Relaxed structures: HfGeO4

Shear strain was applied to HfGeO4 between [110] and [001]. The strain is the decrease of the right angle between them, in hundredths of a radian. Only the atoms relaxed in the strained cells.

HfGeO4 (I41/a), relaxed in HSE06 (VASP) (doubtful: two programs disagree under PBEsol):
{"group": "I4_1/a", "origin": 2, "cell": {"a": 4.837, "c": 10.454}, "sites": [["Ge", "4a", 0, 0.25, 0.125], ["Hf", "4b", 0, 0.25, 0.625], ["O", "16f", 0.1727, 0.0187, 0.793]]}

HfGeO4 (I41/a), +2.25% shear strain between [110] and [001], relaxed in HSE06 (VASP) (doubtful: two programs disagree under PBEsol):
{"group": "P-1", "cell": {"a": 4.837, "b": 4.837, "c": 6.182, "alpha": 67.8, "beta": 67.8, "gamma": 90.0}, "sites": [["Ge", "2i", 0.1217, 0.3735, 0.7499], ["Hf", "2i", 0.3759, 0.1276, 0.2497], ["O", "2i", 0.0337, 0.7249, 0.5861], ["O", "2i", 0.2252, 0.8801, 0.0862], ["O", "2i", 0.3118, 0.4652, 0.9142], ["O", "2i", 0.3796, 0.1877, 0.5861]]}

HfGeO4 (I41/a), +2.25% shear strain between [110] and [001], relaxed in PBEsol (GPAW) (doubtful: two programs disagree under PBEsol):
{"group": "P-1", "cell": {"a": 4.867, "b": 4.867, "c": 6.204, "alpha": 67.73, "beta": 67.73, "gamma": 90.0}, "sites": [["Ge", "2i", 0.1212, 0.3738, 0.7498], ["Hf", "2i", 0.376, 0.1274, 0.2498], ["O", "2i", 0.0333, 0.7275, 0.5816], ["O", "2i", 0.2275, 0.8847, 0.0822], ["O", "2i", 0.3099, 0.4663, 0.918], ["O", "2i", 0.3843, 0.1896, 0.5827]]}

HfGeO4 (I41/a), +2.25% shear strain between [110] and [001], relaxed in r2SCAN (VASP) (doubtful: two programs disagree under PBEsol):
{"group": "P-1", "cell": {"a": 4.847, "b": 4.847, "c": 6.195, "alpha": 67.8, "beta": 67.8, "gamma": 90.0}, "sites": [["Ge", "2i", 0.1216, 0.3735, 0.7499], ["Hf", "2i", 0.376, 0.1277, 0.2497], ["O", "2i", 0.0328, 0.7255, 0.586], ["O", "2i", 0.2258, 0.8812, 0.086], ["O", "2i", 0.3123, 0.4661, 0.9143], ["O", "2i", 0.3808, 0.1873, 0.5859]]}

HfGeO4 (I41/a), +4.5% shear strain between [110] and [001], relaxed in HSE06 (VASP) (doubtful: two programs disagree under PBEsol):
{"group": "P-1", "cell": {"a": 4.837, "b": 4.837, "c": 6.118, "alpha": 68.39, "beta": 68.39, "gamma": 89.99}, "sites": [["Ge", "2i", 0.1184, 0.372, 0.7494], ["Hf", "2i", 0.3773, 0.1307, 0.2489], ["O", "2i", 0.0323, 0.7236, 0.5864], ["O", "2i", 0.2247, 0.8806, 0.0863], ["O", "2i", 0.3117, 0.4647, 0.9144], ["O", "2i", 0.38, 0.1871, 0.5863]]}

HfGeO4 (I41/a), +4.5% shear strain between [110] and [001], relaxed in PBEsol (GPAW) (doubtful: two programs disagree under PBEsol):
{"group": "P-1", "cell": {"a": 4.868, "b": 4.868, "c": 6.139, "alpha": 68.32, "beta": 68.32, "gamma": 89.99}, "sites": [["Ge", "2i", 0.1176, 0.3725, 0.7493], ["Hf", "2i", 0.3774, 0.1302, 0.249], ["O", "2i", 0.0324, 0.7269, 0.5812], ["O", "2i", 0.2271, 0.885, 0.0821], ["O", "2i", 0.3096, 0.4661, 0.918], ["O", "2i", 0.3846, 0.1891, 0.5833]]}

HfGeO4 (I41/a), +4.5% shear strain between [110] and [001], relaxed in r2SCAN (VASP) (doubtful: two programs disagree under PBEsol):
{"group": "P-1", "cell": {"a": 4.848, "b": 4.848, "c": 6.131, "alpha": 68.39, "beta": 68.39, "gamma": 89.99}, "sites": [["Ge", "2i", 0.1183, 0.3721, 0.7493], ["Hf", "2i", 0.3774, 0.1307, 0.2489], ["O", "2i", 0.0315, 0.7244, 0.5862], ["O", "2i", 0.2253, 0.8817, 0.0861], ["O", "2i", 0.3122, 0.4656, 0.9144], ["O", "2i", 0.3812, 0.1868, 0.5862]]}

HfGeO4 (I41/a), +6.75% shear strain between [110] and [001], relaxed in HSE06 (VASP) (doubtful: two programs disagree under PBEsol):
{"group": "P-1", "cell": {"a": 4.838, "b": 4.838, "c": 6.054, "alpha": 68.98, "beta": 68.98, "gamma": 89.97}, "sites": [["Ge", "2i", 0.1151, 0.3703, 0.7485], ["Hf", "2i", 0.3792, 0.1343, 0.2474], ["O", "2i", 0.03, 0.7218, 0.5869], ["O", "2i", 0.2242, 0.8813, 0.0864], ["O", "2i", 0.3114, 0.4643, 0.9143], ["O", "2i", 0.3807, 0.1863, 0.5867]]}

HfGeO4 (I41/a), +6.75% shear strain between [110] and [001], relaxed in PBEsol (GPAW) (doubtful: two programs disagree under PBEsol):
{"group": "P-1", "cell": {"a": 4.869, "b": 4.869, "c": 6.075, "alpha": 68.91, "beta": 68.91, "gamma": 89.97}, "sites": [["Ge", "2i", 0.1139, 0.3711, 0.7482], ["Hf", "2i", 0.3794, 0.1335, 0.2476], ["O", "2i", 0.0306, 0.7258, 0.5808], ["O", "2i", 0.2267, 0.8857, 0.0819], ["O", "2i", 0.309, 0.466, 0.9179], ["O", "2i", 0.3854, 0.1886, 0.5841]]}

HfGeO4 (I41/a), +6.75% shear strain between [110] and [001], relaxed in r2SCAN (VASP) (doubtful: two programs disagree under PBEsol):
{"group": "P-1", "cell": {"a": 4.849, "b": 4.849, "c": 6.067, "alpha": 68.98, "beta": 68.98, "gamma": 89.97}, "sites": [["Ge", "2i", 0.1149, 0.3704, 0.7484], ["Hf", "2i", 0.3794, 0.1343, 0.2475], ["O", "2i", 0.0294, 0.7228, 0.5865], ["O", "2i", 0.2248, 0.8825, 0.086], ["O", "2i", 0.3118, 0.4652, 0.9144], ["O", "2i", 0.382, 0.1863, 0.5865]]}
